Orthorhombic Ba3Sr3Mg3ZnHg2N3 from first principles

This crystal was derived from Ba2CoZnN (P4/mmm) by replacing Co by Mg, then making a 3 + 3 superlattice of Ba and Sr (100) planes (on the ordered crystal's own axes), then replacing 66.7% of the Zn by Hg in an ordered pattern.

We optimised the atoms and lattice with plane-wave PBEsol in our DFT code, keeping the symmetry. For comparison we relaxed it with the machine-learned potential PET-OMat-S, r2SCAN (our DFT code) and BEEF-vdW (VASP).

Computing times, on virtual CPUs of a shared AMD EPYC server
Method | k-points | One run
PBEsol (our DFT code) | 8×6×2 | 90 s on 1 CPU
BEEF-vdW (VASP) | 8×6×2 | not given
r2SCAN (our DFT code) | 8×6×2 | 88 s on 2 CPUs
PET-OMat-S | n/a | under 1 s on 1 CPU
One run is the wall time to compute the 15-atom cell from scratch, at fixed geometry with those k-points, plus any analysis of its bands, orbitals and charges, which differs between methods.

PBEsol: This metal's shear constants change too much with the k-mesh or smearing to give. BEEF-vdW is a GGA with nonlocal correlation for dispersion forces, fitted with surface chemistry in mind. The density of states is a broadened average over interpolated bands, and can be 20% or more from the value at the Fermi level itself.

Orthorhombic, Pmmm (No. 47), with a = 4.143 Å, b = 5.483 Å, c = 16.704 Å
N 2s (1/2, 0, 0.3436), 1b (1/2, 0, 0)
Mg 2q (0, 0, 0.3411), 1a (0, 0, 0)
Zn 1g (0, 1/2, 1/2)
Hg 2r (0, 1/2, 0.1766)
Sr 2t (1/2, 1/2, 0.3408), 1d (1/2, 0, 1/2)
Ba 1f (1/2, 1/2, 0), 2s (1/2, 0, 0.1710)

Property | PBEsol | PET-OMat-S | r2SCAN | BEEF-vdW
Formation energy (eV/atom) | −0.436 | −0.393 | −0.457 | −0.388
Volume per atom (Å³) | 25.29 | 26.91 | 26.19 | 27.15
Bulk modulus (GPa) | 43 | n/a | n/a | n/a
Density of states within 0.4 eV of E_F (states/eV per atom) | 0.62 | n/a | 0.62 | 0.66

It has no band gap in PBEsol.

At 0 K, PBEsol finds no imaginary vibration at the zone centre, though r2SCAN finds it unstable, with imaginary vibration at the zone centre (down to 66i cm⁻¹).